Cr2PtPdNi2 (P4/mmm)

This crystal was derived from Fe2PtPdNi2 (P4/mmm; itself made from NiFe by substitution) by replacing Fe by Cr.

Structure relaxed by r2SCAN in our DFT code. Also run on that structure: v2-sregTM (VASP). Relaxed separately: PBEsol (our DFT code) and the machine-learned potential PET-OMat-S.

Computing times, on virtual CPUs of a shared AMD EPYC server
Method | k-points | One run
r2SCAN (our DFT code) | 13×13×3 | 43 s on 1 CPU
PBEsol (our DFT code) | 13×13×3 | 24 s on 1 CPU
v2-sregTM (VASP) | 13×13×3 | not given
SCAN (VASP) | 13×13×3 | not given
r2SCAN+SOC (VASP) | 13×13×3 | not given
PET-OMat-S | n/a | under 1 s on 1 CPU
PBEsol+DMFT (w2dynamics) | 18×18×4 | not given
One run is the wall time to compute the 6-atom cell from scratch, at fixed geometry with those k-points, plus any analysis of its bands, orbitals and charges, which differs between methods. DMFT's k-points and times are for primitive cells, which can have fewer atoms, and one run covers its bands and all the iterations of its loop.

The properties listed below are for a state without spin. A further run found that under PBEsol a magnetic state lies lower, so the missing moment comes from the set-up and isn't that functional's prediction. Bulk Cr2PtPdNi2 was computed without spin, since parallel spins gain little or nothing in it. At its relaxed geometry under PBEsol, an antiparallel start keeps its moments and ends about 35 meV per magnetic atom lower, so the moment, gap and stability given are not the ground state's. v2-sregTM is a simplified and regularised form of Tao and Mo's meta-GGA. The density of states is a broadened average over interpolated bands, and can be 20% or more from the value at the Fermi level itself.

The crystal is tetragonal (P4/mmm). Its primitive cell in fractional coordinates:
a, b, c = 2.605, 2.605, 10.9 Å; α, β, γ = 90°, 90°, 90°
Cr 0 0 0.6788
Cr 0 0 0.3212
Ni 0.5 0.5 0.825
Ni 0.5 0.5 0.175
Pd 0.5 0.5 0.5
Pt 0 0 0

Property | r2SCAN | PBEsol | PET-OMat-S | v2-sregTM
Formation energy (eV/atom) | 0.183 | 0.041 | 0.038 | n/a
Volume per atom (Å³) | 12.33 | 12.17 | 12.62 | n/a
Bulk modulus (GPa) | 248 | 256 | 192 | n/a
Density of states at E_F (states/eV per atom) | 0.97 | 1.04 | n/a | 1.05
Shear modulus (GPa) | 103 | 111 | 98 | n/a
Debye temperature from elasticity (K) | 427 | 443 | 417 | n/a
Highest phonon at Γ (cm⁻¹) | n/a | 308 | 299 | n/a

It has no band gap in r2SCAN, and the states at the Fermi level are mainly Cr d and Ni d. Dynamical mean-field theory (PBEsol+DMFT in w2dynamics; U = 4.5 eV and J = 0.7 eV on Cr d; U = 8.5 eV and J = 0.93 eV on Ni d; U = 5.1 eV and J = 0.7 eV on Pd d) describes the paramagnet at 600 K. Such results depend on U and J. The paramagnet is a metal whose quasiparticles are damped, so its mass enhancement is rough. It has a mass enhancement of 2.5 and unscreened d moments of up to 1.7 μB.

At 0 K, PBEsol finds no imaginary vibration at the zone centre. In r2SCAN it is unstable against its elements, as long as it has no moment.